Relaxed structures: Hf2CSi

Films of Hf2CSi with (100) faces were cut to different thicknesses. Each has the bulk's composition, and bare surfaces. Indices refer to the conventional cell of the ordered crystal (Imm2). The in-plane lattice was held at the bulk's, and all atoms relaxed.

The (100) surface of Hf2CSi (Imm2), 4.6 Å film, relaxed in r2SCAN (VASP):
12
Lattice="4.9544 0 0 0 7.5505 0 0 0 16.0905" pbc="T T F"
Si 4.694 5.663 6.322
Hf 2.301 3.997 6.496
Hf 2.301 7.329 6.496
C 1.432 1.888 6.567
Hf 0.003 0.374 8.045
Si 2.676 1.888 8.045
Hf 0.003 3.401 8.045
C 3.65 5.663 8.045
C 1.432 1.888 9.523
Hf 2.301 3.997 9.595
Hf 2.301 7.329 9.595
Si 4.694 5.663 9.769

The (100) surface of Hf2CSi (Imm2), 4.6 Å film, relaxed in PBEsol (VASP):
12
Lattice="4.9323 0 0 0 7.4845 0 0 0 16.0905" pbc="T T F"
Si 4.702 5.613 6.357
Hf 2.302 3.992 6.511
Hf 2.302 7.235 6.511
C 1.38 1.871 6.588
Hf 0.023 0.411 8.045
Si 2.652 1.871 8.045
Hf 0.023 3.331 8.045
C 3.596 5.613 8.045
C 1.38 1.871 9.503
Hf 2.302 3.992 9.58
Hf 2.302 7.235 9.58
Si 4.702 5.613 9.734

The (100) surface of Hf2CSi (Imm2), 6.2 Å film, relaxed in r2SCAN (VASP):
16
Lattice="4.9544 0 0 0 7.5505 0 0 0 17.6357" pbc="T T F"
Si 4.672 5.663 6.27
Hf 2.302 3.985 6.496
Hf 2.302 7.341 6.496
C 1.408 1.888 6.63
C 3.646 5.663 7.986
Hf 0.002 0.408 8.068
Hf 0.002 3.368 8.068
Si 2.542 1.888 8.169
Si 0.064 5.663 9.466
Hf 2.479 4.183 9.567
Hf 2.479 7.143 9.567
C 1.169 1.888 9.65
C 3.885 5.663 11.005
Hf 4.779 0.21 11.139
Hf 4.779 3.566 11.139
Si 2.195 1.888 11.366

The (100) surface of Hf2CSi (Imm2), 6.2 Å film, relaxed in PBEsol (VASP):
16
Lattice="4.9323 0 0 0 7.4845 0 0 0 17.6357" pbc="T T F"
Si 4.691 5.613 6.286
Hf 2.31 3.974 6.52
Hf 2.31 7.253 6.52
C 1.367 1.871 6.661
Hf 0.005 0.411 8.044
Hf 0.005 3.332 8.044
C 3.588 5.613 7.973
Si 2.522 1.871 8.185
Si 0.056 5.613 9.451
Hf 2.471 4.153 9.591
Hf 2.471 7.074 9.591
C 1.122 1.871 9.663
C 3.833 5.613 10.974
Hf 4.777 0.231 11.115
Hf 4.777 3.511 11.115
Si 2.224 1.871 11.35

The (100) surface of Hf2CSi (Imm2), 7.7 Å film, relaxed in r2SCAN (VASP):
20
Lattice="4.9544 0 0 0 7.5505 0 0 0 19.1809" pbc="T T F"
Si 4.697 5.663 6.302
Hf 2.301 3.997 6.49
Hf 2.301 7.329 6.49
C 1.396 1.888 6.6
Hf 0.002 0.381 8.02
Hf 0.002 3.394 8.02
C 3.64 5.663 8.034
Si 2.528 1.888 8.124
C 1.143 1.888 9.59
Hf 2.44 4.202 9.59
Si 4.903 5.663 9.59
Hf 2.44 7.124 9.59
Si 2.528 1.888 11.057
C 3.64 5.663 11.147
Hf 0.002 0.381 11.16
Hf 0.002 3.394 11.16
C 1.396 1.888 12.581
Hf 2.301 3.997 12.691
Hf 2.301 7.329 12.691
Si 4.697 5.663 12.879

The (100) surface of Hf2CSi (Imm2), 7.7 Å film, relaxed in PBEsol (VASP):
20
Lattice="4.9323 0 0 0 7.4845 0 0 0 19.1809" pbc="T T F"
Si 4.714 5.613 6.322
Hf 2.31 3.98 6.516
Hf 2.31 7.246 6.516
C 1.364 1.871 6.628
Hf 0.002 0.387 8.012
Hf 0.002 3.355 8.012
C 3.597 5.613 8.026
Si 2.515 1.871 8.138
C 1.114 1.871 9.59
Hf 2.423 4.171 9.59
Si 4.872 5.613 9.59
Hf 2.423 7.056 9.59
Si 2.515 1.871 11.043
Hf 0.002 0.387 11.169
Hf 0.002 3.355 11.169
C 3.597 5.613 11.155
C 1.364 1.871 12.553
Hf 2.31 3.98 12.665
Hf 2.31 7.246 12.665
Si 4.714 5.613 12.859

The (100) surface of Hf2CSi (Imm2), 9.3 Å film, relaxed in r2SCAN (VASP):
24
Lattice="4.9544 0 0 0 7.5505 0 0 0 20.7261" pbc="T T F"
Si 4.689 5.663 6.289
Hf 2.297 4.003 6.493
Hf 2.297 7.323 6.493
C 1.37 1.888 6.64
Hf 0.003 0.395 8
Hf 0.003 3.38 8
C 3.62 5.663 8.015
Si 2.551 1.888 8.135
C 1.166 1.888 9.63
Hf 2.44 4.198 9.564
Si 4.912 5.663 9.554
Hf 2.44 7.127 9.564
C 3.643 5.663 11.096
Hf 4.917 0.423 11.162
Si 2.434 1.888 11.172
Hf 4.917 3.352 11.162
Si 0.074 5.663 12.592
C 1.142 1.888 12.711
Hf 2.481 4.17 12.726
Hf 2.481 7.155 12.726
C 3.848 5.663 14.086
Hf 4.774 0.227 14.233
Hf 4.774 3.548 14.233
Si 2.212 1.888 14.437

The (100) surface of Hf2CSi (Imm2), 9.3 Å film, relaxed in PBEsol (VASP):
24
Lattice="4.9323 0 0 0 7.4845 0 0 0 20.7261" pbc="T T F"
Si 4.707 5.613 6.315
Hf 2.305 3.983 6.518
Hf 2.305 7.244 6.518
C 1.344 1.871 6.665
Hf 0.003 0.4 7.998
Hf 0.003 3.342 7.998
C 3.579 5.613 8.012
Si 2.54 1.871 8.154
Si 4.888 5.613 9.545
C 1.143 1.871 9.635
Hf 2.425 4.164 9.575
Hf 2.425 7.063 9.575
C 3.609 5.613 11.091
Hf 4.891 0.422 11.151
Si 2.422 1.871 11.181
Hf 4.891 3.32 11.151
Si 0.074 5.613 12.573
C 1.113 1.871 12.714
Hf 2.469 4.143 12.728
Hf 2.469 7.084 12.728
C 3.811 5.613 14.061
Hf 4.771 0.241 14.208
Hf 4.771 3.501 14.208
Si 2.241 1.871 14.412
